Computed properties of Pt5SSe4Te5 (P3m1)

The starting structure is that of PtSe2 (P-3m1), with 1/2 of the Se replaced by Te and 1/10 of the Se replaced by S in one ordered arrangement.

We optimised the atoms and lattice with plane-wave r2SCAN+D3(BJ) in VASP, keeping the symmetry. We then ran the hybrid HSE12 (VASP) on the result. For comparison we relaxed it with rev-vdW-DF2 (VASP).

Computing times, on virtual CPUs of a shared AMD EPYC server
Method | k-points | One run
r2SCAN+D3(BJ) (VASP) | 9×9×1 | not given
r2SCAN+D3(BJ) (GPAW) | 9×9×1 | 8.3 min on 8 CPUs
rev-vdW-DF2 (VASP) | 9×9×1 | not given
rSCAN (VASP) | 9×9×1 | not given
TM (VASP) | 9×9×1 | not given
HSE06+D3(BJ) (VASP) | 8×8×1 | not given
HSE12 (VASP) | 8×8×1 | not given
One run is the wall time to compute the 15-atom cell from scratch, at fixed geometry with those k-points, plus any analysis of its bands, orbitals and charges, which differs between methods. HSE06+D3(BJ) (VASP) takes its exact exchange from every second k-point along each axis. HSE12 (VASP) takes its exact exchange from every second k-point along each axis.

The formation energy's elemental references include the S8 molecule. HSE12 tends to make a metal's bands too wide and its moments too large, so a GGA is often nearer to measurement. HSE12 is a refit of the screened hybrid HSE06, with more exact exchange. The density of states is a broadened average over interpolated bands, and can be 20% or more from the value at the Fermi level itself. The k-mesh alone can make changes of about 3% in the density of states, so its trend here is hardly resolved.

Property | r2SCAN+D3(BJ) | rev-vdW-DF2 | HSE12
Formation energy (eV/atom) | −0.406 | −0.355 | n/a
Volume per atom (Å³) | 22.12 | 22.29 | n/a
Density of states within 0.4 eV of E_F (states/eV per atom) | 0.34 | 0.39 | 0.28

It has no band gap in r2SCAN+D3(BJ). It has none in HSE06+D3(BJ) or HSE12 either.

data_Pt5SSe4Te5
_symmetry_space_group_name_H-M 'P3m1'
_symmetry_Int_Tables_number 156
_cell_length_a 3.888
_cell_length_b 3.888
_cell_length_c 25.345
_cell_angle_alpha 90
_cell_angle_beta 90
_cell_angle_gamma 120
loop_
_atom_site_label
_atom_site_fract_x
_atom_site_fract_y
_atom_site_fract_z
S1 0 0 0.1592
Se1 0 0 0.3408
Se2 0.6667 0.3333 0.2495
Se3 0.6667 0.3333 0.4371
Se4 0.6667 0.3333 0.8581
Te1 0.6667 0.3333 0.0676
Te2 0 0 0.5331
Te3 0 0 0.7531
Te4 0.6667 0.3333 0.6463
Te5 0 0 0.9551
Pt1 0.3333 0.6667 0.0113
Pt2 0.3333 0.6667 0.202
Pt3 0.3333 0.6667 0.3891
Pt4 0.3333 0.6667 0.5898
Pt5 0.3333 0.6667 0.8079